Relaxed structures: TiFe2Sn

The amount of Al in TiFe2Sn was varied, by putting it in place of one Sn atom in cells of 32 and 16 atoms. In each cell the atoms and the lattice relaxed.

Al substituting for Sn in TiFe2Sn (Fm-3m), 12.5% Al, relaxed in PBEsol (GPAW):
{"group": "Fm-3m", "cell": {"a": 11.888}, "sites": [["Al", "4b", 0, 0, 0.5], ["Fe", "32f", 0.1224, 0.1224, 0.3776], ["Fe", "32f", 0.1253, 0.1253, 0.1253], ["Sn", "4a", 0, 0, 0], ["Sn", "24d", 0, 0.25, 0.25], ["Ti", "8c", 0.25, 0.25, 0.25], ["Ti", "24e", 0, 0, 0.2531]]}

Al substituting for Sn in TiFe2Sn (Fm-3m), 25% Al, relaxed in PBEsol (GPAW):
{"group": "Pm-3m", "cell": {"a": 5.92}, "sites": [["Al", "1b", 0.5, 0.5, 0.5], ["Fe", "8g", 0.2547, 0.2547, 0.2547], ["Sn", "3d", 0, 0, 0.5], ["Ti", "1a", 0, 0, 0], ["Ti", "3c", 0, 0.5, 0.5]]}

Al substituting for Sn in TiFe2Sn (Fm-3m), 25% Al, relaxed in r2SCAN (VASP):
{"group": "Pm-3m", "cell": {"a": 5.942}, "sites": [["Al", "1b", 0.5, 0.5, 0.5], ["Fe", "8g", 0.2548, 0.2548, 0.2548], ["Sn", "3d", 0, 0, 0.5], ["Ti", "1a", 0, 0, 0], ["Ti", "3c", 0, 0.5, 0.5]]}
